Magnetic moments of Hf9Re4Co (P63/mmc)

The starting structure is Materials Project mp-1193334.

VASP relaxed the atoms and the lattice in PBE, with PBE PAW potentials (Co, Hf_pv, Re), a 520 eV cutoff, Gaussian smearing of 0.1 eV and 4×4×3 k-points along the computed cell's own vectors. The spins are collinear and spin–orbit coupling is left out, so no moment has an orbital part. An atom's moment is the part within a sphere round it, so the atoms' moments needn't add up to the cell's.

Computing times, on virtual CPUs of a shared server
Method | k-points | Work | Runs | Total CPU time
PBE (VASP) | 4×4×3 | 1 cell of 28 atoms, relaxed | 3 | 3.9 h
A total includes any relaxation, mostly from another method's geometry, and further runs for band edges, spin states, other properties or references, whose cells and meshes can differ.

The PBE formation energy is against the pure elements, each relaxed by the same method, and has no fitted corrections. In a test on known compounds, such values lay typically 0.05 eV per atom from measured enthalpies, and over 0.18 in one case of ten. It doesn't show whether the crystal is stable against other compounds.

The crystal is hexagonal (P63/mmc). Its 28-atom cell in JSON:
{"lattice_angstrom": [[8.5632, 0.0, 0.0], [-4.2816, 7.4159, 0.0], [0.0, 0.0, 8.4664]], "species": ["Co", "Co", "Hf", "Hf", "Hf", "Hf", "Hf", "Hf", "Hf", "Hf", "Hf", "Hf", "Hf", "Hf", "Hf", "Hf", "Hf", "Hf", "Hf", "Hf", "Re", "Re", "Re", "Re", "Re", "Re", "Re", "Re"], "fractional": [[0.6667, 0.3333, 0.75], [0.3333, 0.6667, 0.25], [0.8006, 0.6011, 0.9412], [0.3989, 0.1994, 0.9412], [0.8006, 0.1994, 0.9412], [0.1994, 0.3989, 0.0588], [0.6011, 0.8006, 0.0588], [0.1994, 0.8006, 0.0588], [0.1994, 0.3989, 0.4412], [0.6011, 0.8006, 0.4412], [0.1994, 0.8006, 0.4412], [0.8006, 0.6011, 0.5588], [0.3989, 0.1994, 0.5588], [0.8006, 0.1994, 0.5588], [0.4586, 0.9171, 0.75], [0.0829, 0.5414, 0.75], [0.4586, 0.5414, 0.75], [0.5414, 0.0829, 0.25], [0.9171, 0.4586, 0.25], [0.5414, 0.4586, 0.25], [0.1105, 0.2209, 0.75], [0.7791, 0.8895, 0.75], [0.1105, 0.8895, 0.75], [0.8895, 0.7791, 0.25], [0.2209, 0.1105, 0.25], [0.8895, 0.1105, 0.25], [0.0, 0.0, 0.0], [0.0, 0.0, 0.5]]}

Spin moments in μB, in the same order of atoms:
PBE: 0.00 0.00 0.00 0.00 0.00 0.00 0.00 0.00 0.00 0.00 0.00 0.00 0.00 0.00 0.00 0.00 0.00 0.00 0.00 0.00 0.00 0.00 0.00 0.00 0.00 0.00 0.00 0.00

Net spin moment of the 28-atom cell: PBE gives 0.00 μB
Formation energy: PBE gives −0.348 eV/atom
Volume: PBE gives 19.20 Å³ per atom

In PBE the state given has no atom with a moment of 0.1 μB or more, and no gap or one of under 0.1 eV. Its spins started with sizes of 2.5 μB on Co. The crystal was first relaxed from a start with parallel spins, and one other pattern of signs was then tried at that geometry. That ended with much the same moments as the first. An order that wasn't tried may lie lower. The relaxation kept the symmetry of the atoms and their starting spins. Any distortions of under 0.02 Å were then averaged out.